Cubic YTiH6 from first principles

YTiH6 was derived from YTiF6 (Fm-3m) by replacing F by H.

Structure relaxed by r2SCAN in the program VASP. Relaxed separately: PBEsol (VASP) and the machine-learned potential SevenNet-l3i5.

Computing times, on virtual CPUs of a shared Intel Xeon server
Method | k-points | One run
r2SCAN (VASP) | 9×9×9 | not given
PBEsol (VASP) | 9×9×9 | not given
SCAN+rVV10 (VASP) | 9×9×9 | not given
revTPSS (VASP) | 9×9×9 | not given
SevenNet-l3i5 | n/a | under 1 s on 1 CPU
PBEsol+DMFT (w2dynamics) | 8×8×8 | 12 min on 8 CPUs
One run is the wall time to compute the 8-atom cell from scratch, at fixed geometry with those k-points, plus any analysis of its bands, orbitals and charges, which differs between methods. DMFT's k-points and times are for primitive cells, which can have fewer atoms, and one run covers its bands and all the iterations of its loop.

A machine-learned potential finds that this structure, once disturbed, distorts and gains at least 376 meV per atom. The density of states is a broadened average over interpolated bands, and can be 20% or more from the value at the Fermi level itself. Bulk YTiH6 was computed with parallel spins. At its relaxed geometry under PBEsol, one antiparallel start ends about 25 meV per magnetic atom higher, and no other order was tried.

The crystal is cubic (Fm-3m). Its primitive cell in fractional coordinates:
a, b, c = 5.517, 5.517, 5.517 Å; α, β, γ = 60°, 60°, 60°
H 0.7318 0.2682 0.2682
H 0.2682 0.7318 0.7318
H 0.2682 0.7318 0.2682
H 0.7318 0.2682 0.7318
H 0.2682 0.2682 0.7318
H 0.7318 0.7318 0.2682
Ti 0.5 0.5 0.5
Y 0 0 0

Property | Method and value
Formation energy (eV/atom) | r2SCAN gives −0.106, PBEsol gives 0.003, SevenNet-l3i5 gives −0.091
Spin moment per atom (μB) | r2SCAN gives 0.12, PBEsol gives 0.12
Volume per atom (Å³) | r2SCAN gives 14.84, PBEsol gives 14.64, SevenNet-l3i5 gives 15.65
Bulk modulus (GPa) | SevenNet-l3i5 gives 54
Density of states at E_F (states/eV per atom) | r2SCAN gives 0.61, PBEsol gives 0.63

It has no band gap in r2SCAN, and the states at the Fermi level are mainly Ti d. The hybrid HSE06 in the program VASP has no result, as it failed a test of convergence. Dynamical mean-field theory (PBEsol+DMFT in w2dynamics; U = 4.6 eV and J = 0.57 eV on Ti d) describes the paramagnet at 600 K. Such results depend on U and J, and a gap is typically 0.6 eV off. The paramagnet is an insulator, whose states are 93% Ti d just below the gap and 77% just above. It has a gap of about 0.5 eV and unscreened d moments of up to 1.0 μB.

At 0 K, SevenNet-l3i5 finds it unstable, with imaginary vibration at the zone centre (down to 329i cm⁻¹).